Relaxed structures: Hf8W4Al11Sn

A second Sn atom was put on Al sites at different distances from the first, in Sn-doped Hf2WAl3. All runs used one cell of 24 atoms, in which the atoms and the lattice relaxed.

Hf8W4Al11Sn (C2/m), relaxed in r2SCAN:
{"group": "C2/m", "cell": {"a": 10.712, "b": 10.533, "c": 7.518, "beta": 90.57}, "sites": [["Al", "2a", 0, 0, 0], ["Al", "4f", 0.25, 0.25, 0.5], ["Al", "8j", 0.1257, 0.1251, 0.2497], ["Al", "8j", 0.1299, 0.3745, 0.2581], ["Hf", "4i", 0.1201, 0.5, 0.6255], ["Hf", "4i", 0.1204, 0, 0.6289], ["Hf", "8j", 0.1303, 0.2471, 0.8701], ["Sn", "2b", 0, 0.5, 0], ["W", "4h", 0, 0.2497, 0.5], ["W", "4i", 0.2431, 0, 0.9929]]}

Hf8W4Al11Sn (C2/m), relaxed in PBEsol:
{"group": "C2/m", "cell": {"a": 10.664, "b": 10.488, "c": 7.49, "beta": 90.5}, "sites": [["Al", "2a", 0, 0, 0], ["Al", "4f", 0.25, 0.25, 0.5], ["Al", "8j", 0.126, 0.125, 0.2497], ["Al", "8j", 0.1297, 0.3745, 0.2582], ["Hf", "4i", 0.1193, 0.5, 0.6259], ["Hf", "4i", 0.1198, 0, 0.6296], ["Hf", "8j", 0.1309, 0.2471, 0.8696], ["Sn", "2b", 0, 0.5, 0], ["W", "4h", 0, 0.2494, 0.5], ["W", "4i", 0.2428, 0, 0.9923]]}

Hf4W2Al5Sn (Cm), close pair, relaxed in r2SCAN:
{"group": "Cm", "cell": {"a": 10.692, "b": 10.678, "c": 7.541, "beta": 91.0}, "sites": [["Al", "2a", 0.2511, 0.5, 0.9981], ["Al", "2a", 0.2536, 0, 0.01], ["Al", "4b", 0.1234, 0.382, 0.7456], ["Al", "4b", 0.374, 0.1247, 0.2504], ["Al", "4b", 0.3762, 0.3748, 0.2492], ["Al", "4b", 0.4972, 0.243, 0.4954], ["Hf", "2a", 0.1284, 0, 0.3626], ["Hf", "2a", 0.1297, 0.5, 0.3697], ["Hf", "2a", 0.3665, 0.5, 0.6265], ["Hf", "2a", 0.3732, 0, 0.631], ["Hf", "4b", 0.1211, 0.2521, 0.1351], ["Hf", "4b", 0.3807, 0.2492, 0.8723], ["Sn", "4b", 0.1263, 0.1329, 0.7543], ["W", "2a", 0.0004, 0, 0.0121], ["W", "2a", 0.0004, 0.5, 0.0009], ["W", "4b", 0.2496, 0.2576, 0.4922]]}

Hf4W2Al5Sn (Cm), close pair, relaxed in PBEsol:
{"group": "Cm", "cell": {"a": 10.642, "b": 10.642, "c": 7.506, "beta": 90.94}, "sites": [["Al", "2a", 0.2462, 0.5, 0.9904], ["Al", "2a", 0.2487, 0, 0.0022], ["Al", "4b", 0.0031, 0.2572, 0.5042], ["Al", "4b", 0.1236, 0.1253, 0.7512], ["Al", "4b", 0.1262, 0.3754, 0.7493], ["Al", "4b", 0.3768, 0.1181, 0.2542], ["Hf", "2a", 0.1273, 0.5, 0.3681], ["Hf", "2a", 0.1338, 0, 0.3727], ["Hf", "2a", 0.3696, 0, 0.6309], ["Hf", "2a", 0.3712, 0.5, 0.6379], ["Hf", "4b", 0.1188, 0.2509, 0.1285], ["Hf", "4b", 0.3795, 0.2479, 0.8643], ["Sn", "4b", 0.3733, 0.3672, 0.2458], ["W", "2a", 0.4993, 0, 0.9983], ["W", "2a", 0.4995, 0.5, 0.9877], ["W", "4b", 0.2507, 0.2417, 0.5085]]}

Hf4W2Al5Sn (C2), middle pair, relaxed in r2SCAN:
{"group": "C2", "cell": {"a": 10.693, "b": 10.681, "c": 7.533, "beta": 91.07}, "sites": [["Al", "2a", 0, 0.2359, 0], ["Al", "2a", 0, 0.7507, 0], ["Al", "4c", 0.1235, 0.1178, 0.2458], ["Al", "4c", 0.126, 0.6318, 0.2541], ["Al", "4c", 0.1262, 0.8751, 0.2496], ["Al", "4c", 0.2486, 0.0063, 0.4944], ["Hf", "4c", 0.1183, 0.7491, 0.6281], ["Hf", "4c", 0.1224, 0.2467, 0.6344], ["Hf", "4c", 0.1283, 0.0014, 0.8691], ["Hf", "4c", 0.1316, 0.5039, 0.8684], ["Sn", "4c", 0.1238, 0.3746, 0.2503], ["W", "2b", 0, 0.5146, 0.5], ["W", "2b", 0, 0.9996, 0.5], ["W", "4c", 0.2499, 0.7429, 0.0059]]}

Hf4W2Al5Sn (C2), middle pair, relaxed in PBEsol:
{"group": "C2", "cell": {"a": 10.642, "b": 10.645, "c": 7.499, "beta": 91.02}, "sites": [["Al", "2b", 0, 0.2511, 0.5], ["Al", "2b", 0, 0.7359, 0.5], ["Al", "4c", 0.1234, 0.6178, 0.7458], ["Al", "4c", 0.1261, 0.1317, 0.7539], ["Al", "4c", 0.1263, 0.3751, 0.7494], ["Al", "4c", 0.2486, 0.5062, 0.9945], ["Hf", "4c", 0.1177, 0.2491, 0.1286], ["Hf", "4c", 0.1219, 0.7467, 0.135], ["Hf", "4c", 0.129, 0.5016, 0.3684], ["Hf", "4c", 0.1322, 0.0038, 0.368], ["Sn", "4c", 0.1238, 0.8745, 0.7506], ["W", "2a", 0, 0.0154, 0], ["W", "2a", 0, 0.4993, 0], ["W", "4c", 0.2499, 0.2427, 0.5059]]}

Hf4W2Al5Sn (P2/m), far pair, relaxed in r2SCAN:
{"group": "P2/m", "cell": {"a": 5.406, "b": 5.264, "c": 7.556, "beta": 90.29}, "sites": [["Al", "1f", 0, 0.5, 0.5], ["Al", "4o", 0.2389, 0.2509, 0.7423], ["Hf", "2m", 0.2621, 0, 0.3744], ["Hf", "2n", 0.2347, 0.5, 0.1307], ["Sn", "1d", 0.5, 0, 0], ["W", "1a", 0, 0, 0], ["W", "1h", 0.5, 0.5, 0.5]]}

Hf4W2Al5Sn (P2/m), far pair, relaxed in PBEsol:
{"group": "P2/m", "cell": {"a": 5.382, "b": 5.241, "c": 7.525, "beta": 90.21}, "sites": [["Al", "1f", 0, 0.5, 0.5], ["Al", "4o", 0.2387, 0.2508, 0.7423], ["Hf", "2m", 0.2637, 0, 0.3737], ["Hf", "2n", 0.2338, 0.5, 0.1313], ["Sn", "1d", 0.5, 0, 0], ["W", "1a", 0, 0, 0], ["W", "1h", 0.5, 0.5, 0.5]]}
